Relaxed structures: Ba2SnTiO6

In Ba2SnTiO6, one Ti atom in 4 was replaced by Sc or Ga. All runs used one cell of 40 atoms, in which the atoms and the lattice relaxed.

Sc substituting for Ti in Ba2SnTiO6 (Fm-3m), 1 in 4, relaxed in r2SCAN (VASP):
{"group": "Pm-3m", "cell": {"a": 8.184}, "sites": [["Ba", "8g", 0.2499, 0.2499, 0.2499], ["O", "6e", 0, 0, 0.255], ["O", "6f", 0.2453, 0.5, 0.5], ["O", "12h", 0, 0.2419, 0.5], ["Sc", "1b", 0.5, 0.5, 0.5], ["Sn", "1a", 0, 0, 0], ["Sn", "3c", 0, 0.5, 0.5], ["Ti", "3d", 0, 0, 0.5]]}

Sc substituting for Ti in Ba2SnTiO6 (Fm-3m), 1 in 4, relaxed in PBEsol (Quantum ESPRESSO):
{"group": "Pm-3m", "cell": {"a": 8.153}, "sites": [["Ba", "8g", 0.2499, 0.2499, 0.2499], ["O", "6e", 0, 0, 0.2557], ["O", "6f", 0.2464, 0.5, 0.5], ["O", "12h", 0, 0.2413, 0.5], ["Sc", "1b", 0.5, 0.5, 0.5], ["Sn", "1a", 0, 0, 0], ["Sn", "3c", 0, 0.5, 0.5], ["Ti", "3d", 0, 0, 0.5]]}

Ga substituting for Ti in Ba2SnTiO6 (Fm-3m), 1 in 4, relaxed in r2SCAN (VASP):
{"group": "Pm-3m", "cell": {"a": 8.139}, "sites": [["Ba", "8g", 0.2519, 0.2519, 0.2519], ["Ga", "1b", 0.5, 0.5, 0.5], ["O", "6e", 0, 0, 0.2558], ["O", "6f", 0.2523, 0.5, 0.5], ["O", "12h", 0, 0.2432, 0.5], ["Sn", "1a", 0, 0, 0], ["Sn", "3c", 0, 0.5, 0.5], ["Ti", "3d", 0, 0, 0.5]]}

Ga substituting for Ti in Ba2SnTiO6 (Fm-3m), 1 in 4, relaxed in PBEsol (Quantum ESPRESSO):
{"group": "Pm-3m", "cell": {"a": 8.114}, "sites": [["Ba", "8g", 0.2518, 0.2518, 0.2518], ["Ga", "1b", 0.5, 0.5, 0.5], ["O", "6e", 0, 0, 0.2565], ["O", "6f", 0.2526, 0.5, 0.5], ["O", "12h", 0, 0.2426, 0.5], ["Sn", "1a", 0, 0, 0], ["Sn", "3c", 0, 0.5, 0.5], ["Ti", "3d", 0, 0, 0.5]]}
